Computed properties of CoPd2NiGe4 (Pm)

The starting structure is that of NiGe (Pnma), with 1/2 of the Ni replaced by Pd and 1/4 of the Ni replaced by Co in one ordered arrangement.

How was it computed?
GPAW relaxed the cell in PBE, with GPAW's PBE PAW data sets, plane waves to 650 eV, Gaussian smearing of 0.1 eV. A copy was also relaxed with the machine-learned potential MACE-MPA-0 and PBEsol (VASP).

Computing times, on virtual CPUs of a shared server
Method | k-points | One run
PBE (GPAW) | 7×11×6 | 3.2 min on 8 CPUs
PBEsol (VASP) | 7×11×6 | not given
r2SCAN+rVV10 (VASP) | 7×11×6 | not given
MACE-MPA-0 | n/a | under 1 s on 1 CPU
One run is the wall time to compute the 8-atom cell from scratch, at fixed geometry with those k-points, plus any analysis of its bands, orbitals and charges, which differs between methods.

The density of states is a broadened average over interpolated bands, and can be 20% or more from the value at the Fermi level itself. The properties listed below are for a state with no moment on Co or Ni. The k-mesh alone can make changes of about 3% in the density of states, so its trend here is hardly resolved.

Where are the atoms?
data_CoPd2NiGe4
_symmetry_space_group_name_H-M 'Pm'
_symmetry_Int_Tables_number 6
_cell_length_a 5.614
_cell_length_b 3.446
_cell_length_c 6.183
_cell_angle_alpha 90
_cell_angle_beta 90.03
_cell_angle_gamma 90
loop_
_atom_site_label
_atom_site_fract_x
_atom_site_fract_y
_atom_site_fract_z
Co1 0.9962 0.5 0.1962
Ni1 0.4931 0.5 0.3046
Ge1 0.6982 0 0.1043
Ge2 0.3122 0.5 0.9422
Ge3 0.186 0 0.3986
Ge4 0.8171 0.5 0.556
Pd1 0.4984 0 0.6848
Pd2 0.9988 0 0.8133

What does the calculation predict?
Property | PBE | MACE-MPA-0 | PBEsol
Formation energy (eV/atom) | −0.358 | −0.359 | −0.432
Volume per atom (Å³) | 14.95 | 14.92 | 14.36
Bulk modulus (GPa) | n/a | 125 | n/a
Density of states at E_F (states/eV per atom) | 0.33 | n/a | 0.31

It has no band gap in PBE.

What is known of its stability?
At 0 K, MACE-MPA-0 finds no imaginary vibration in a supercell of 16 atoms.